Relaxed structures: HfMoSi4

One point defect at a time was put into HfMoSi4: Si vacancy (14-fold site); Si vacancy (9-fold site); Mo vacancy. The perfect cell has 24 atoms. Its lattice was held, and the atoms relaxed.

A neutral Mo vacancy in HfMoSi4 (P4/mmm), 24-atom cell, relaxed in r2SCAN (VASP):
{"group": "I4/mmm", "cell": {"a": 6.442, "c": 16.872}, "sites": [["Hf", "8f", 0.25, 0.25, 0.25], ["Mo", "2b", 0, 0, 0.5], ["Mo", "4c", 0, 0.5, 0], ["Si", "4e", 0, 0, 0.1507], ["Si", "4e", 0, 0, 0.3488], ["Si", "8g", 0, 0.5, 0.1525], ["Si", "16m", 0.2464, 0.2464, 0.0757]]}

A neutral Mo vacancy in HfMoSi4 (P4/mmm), 24-atom cell, relaxed in PBEsol (VASP):
{"group": "I4/mmm", "cell": {"a": 6.421, "c": 16.832}, "sites": [["Hf", "8f", 0.25, 0.25, 0.25], ["Mo", "2b", 0, 0, 0.5], ["Mo", "4c", 0, 0.5, 0], ["Si", "4e", 0, 0, 0.152], ["Si", "4e", 0, 0, 0.3482], ["Si", "8g", 0, 0.5, 0.1533], ["Si", "16m", 0.246, 0.246, 0.0759]]}
